Relaxed structures: Sr2CuO3

Films of Sr2CuO3 with (010) faces were cut to different thicknesses. Each has the bulk's composition, and bare surfaces. The in-plane lattice was held at the bulk's, and all atoms relaxed.

The (010) surface of Sr2CuO3 (Immm), 4.0 Å film, relaxed in PBE (VASP):
12
Lattice="3.5519 0 0 0 12.6992 0 0 0 14.989" pbc="T T F"
O 1.776 6.35 6.101
Sr 0 4.422 6.482
Sr 0 8.277 6.482
O 0 1.89 6.835
O 0 10.809 6.835
Cu 0 0 6.893
Cu 1.776 6.35 8.096
O 1.776 4.46 8.154
O 1.776 8.24 8.154
Sr 1.776 1.927 8.507
Sr 1.776 10.772 8.507
O 0 0 8.888

The (010) surface of Sr2CuO3 (Immm), 6.0 Å film, relaxed in PBE (VASP):
18
Lattice="3.5519 0 0 0 12.6992 0 0 0 16.9779" pbc="T T F"
O 1.776 6.35 6.476
Cu 0 0 6.556
O 0 1.918 6.593
Sr 0 4.395 6.617
Sr 0 8.305 6.617
O 0 10.781 6.593
O 0 0 8.489
Sr 1.776 1.791 8.489
O 1.776 4.335 8.489
Cu 1.776 6.35 8.489
O 1.776 8.364 8.489
Sr 1.776 10.908 8.489
Cu 0 0 10.422
O 0 1.918 10.385
Sr 0 4.395 10.361
Sr 0 8.305 10.361
O 0 10.781 10.385
O 1.776 6.35 10.502

The (010) surface of Sr2CuO3 (Immm), 8.0 Å film, relaxed in PBE (VASP):
24
Lattice="3.5519 0 0 0 12.6992 0 0 0 18.9669" pbc="T T F"
O 1.776 6.35 6.314
Sr 0 4.396 6.529
Sr 0 8.303 6.529
Cu 0 0 6.678
O 0 1.911 6.721
O 0 10.788 6.721
O 1.776 4.395 8.313
Cu 1.776 6.35 8.291
O 1.776 8.304 8.313
Sr 1.776 1.836 8.477
Sr 1.776 10.863 8.477
O 0 0 8.775
O 1.776 6.35 10.192
Sr 0 4.514 10.49
Sr 0 8.186 10.49
Cu 0 0 10.676
O 0 1.955 10.654
O 0 10.745 10.654
O 1.776 4.438 12.246
O 1.776 8.261 12.246
Cu 1.776 6.35 12.289
Sr 1.776 1.953 12.438
Sr 1.776 10.746 12.438
O 0 0 12.652
